Computed properties of LiZrRhSi (F-43m)

This crystal was built from LiZrRhSn (F-43m) by replacing Sn by Si.

VASP relaxed the cell in r2SCAN, with PBE PAW potentials (Li_sv, Si, Zr_sv, Rh_pv), a 520 eV cutoff, Gaussian smearing of 0.02 eV. That geometry also served for the hybrid HSE06 (VASP).

Computing times, on virtual CPUs of a shared AMD EPYC server
Method | k-points | One run
r2SCAN (VASP) | 7×7×7 | not given
MS2 (GPAW) | 7×7×7 | 36 s on 2 CPUs
HSE06 (VASP) | 4×4×4 | not given
HSE12s (VASP) | 4×4×4 | not given
RPA@r2SCAN (VASP) | n/a | not given
PBEsol+DMFT (w2dynamics) | 16×16×16 | not given
One run is the wall time to compute the 4-atom cell from scratch, at fixed geometry with those k-points, plus any analysis of its bands, orbitals and charges, which differs between methods. The RPA's time for a cell covers about twenty starts of its program, on the primitive cell and several k-meshes, which count as one run. DMFT's k-points and times are for primitive cells, which can have fewer atoms, and one run covers its bands and all the iterations of its loop.

For the thermal conductivity, force constants were fitted to randomly displaced supercells, with k-meshes of their own, for the phonons' Boltzmann equation with three-phonon, four-phonon and isotope scattering. The crystal is perfect, ordered and at its 0 K volume, and conduction and scattering by electrons are left out. With r2SCAN or PBEsol, half of about 90 measured crystals came within a fifth and nine in ten within a factor of 2, not counting the softest and most anharmonic, for which no value is given. Where no program gave Born charges under r2SCAN, PBEsol's were used, which in eleven tests changed a value by up to 4%. A learned potential lacks long-range dipole forces, and is typically 10 to 25% from DFT.

The crystal is cubic (F-43m). Its primitive cell in POSCAR format:
LiZrRhSi
1.0
0 3.0798 3.0798
3.0798 0 3.0798
3.0798 3.0798 0
Li Zr Rh Si
1 1 1 1
Direct
0 0 0
0.75 0.75 0.75
0.5 0.5 0.5
0.25 0.25 0.25

Property | r2SCAN | HSE06
Band gap (eV) | 1.79 | 2.19
Formation energy (eV/atom) | −0.857 | n/a
Volume per atom (Å³) | 14.61 | n/a
Mean lattice thermal conductivity at 300 K (W/(m K)) | 12.5 | n/a

In r2SCAN the gap is indirect; the valence edge is mainly Rh d and Zr d; the conduction edge is mainly Zr d. The machine-learned potential PET-MAD-S 1.6 disagrees on the mean lattice thermal conductivity at 300 K, giving 3.7 W/(m K). Dynamical mean-field theory (PBEsol+DMFT in w2dynamics; U = 4.5 eV and J = 0.67 eV on Rh d) describes the paramagnet at 600 K. Such results depend on U and J, and a gap is typically 0.6 eV off. The paramagnet is an insulator, whose states are 23% Rh d just below the gap and 24% just above. It has a gap of about 1.6 eV and no large unscreened d moment.

At 0 K, PBEsol in the program VASP finds no imaginary vibration at the zone centre. The RPA's numerical error is about 5 meV per atom in a crystal with a clear gap and 15 in one without, or at times three times that, so it doesn't resolve smaller differences. In RPA@r2SCAN (VASP), at the r2SCAN geometry, this crystal's formation energy from the elements is −0.784 eV/atom.